Trigonal AuAlSn2 from first principles

This crystal was derived from AuInSn2 (P-3m1; itself made from AuSn by substitution) by replacing In by Al.

We optimised the atoms and lattice with plane-wave PBEsol in VASP, keeping the symmetry. For comparison we relaxed it with the machine-learned potential PET-MAD-S 1.6.

Computing times, on virtual CPUs of a shared server
Method | k-points | One run
PBEsol (VASP) | 10×10×7 | 68 s on 1 CPU
r2SCAN (VASP) | 10×10×7 | 1.8 min on 1 CPU
PET-MAD-S 1.6 | n/a | under 1 s on 1 CPU
One run is the wall time to compute the 4-atom cell from scratch, at fixed geometry with those k-points, plus any analysis of its bands, orbitals and charges, which differs between methods.

The density of states is a broadened average over interpolated bands, and can be 20% or more from the value at the Fermi level itself. The Fermi velocity is from interpolated bands, which at times puts it 10 to 20% too low.

The crystal is trigonal, P-3m1 (No. 164), with a = 4.504 Å, c = 5.172 Å. Its sites are Al 1b (0, 0, 1/2); Sn 2d (1/3, 2/3, 0.240); Au 1a (0, 0, 0).

At 0 K, local-orbital WC in the program SIESTA finds no imaginary vibration at the zone centre.

Property | PBEsol | PET-MAD-S 1.6
Formation energy (eV/atom) | −0.123 | −0.040
Volume per atom (Å³) | 22.71 | 23.06
Bulk modulus (GPa) | n/a | 70
Density of states at E_F (states/eV per atom) | 0.39 | n/a
Highest phonon at Γ (cm⁻¹) | n/a | 286
Mean Fermi velocity (10⁵ m/s) | 7.4 | n/a

It has no band gap in PBEsol.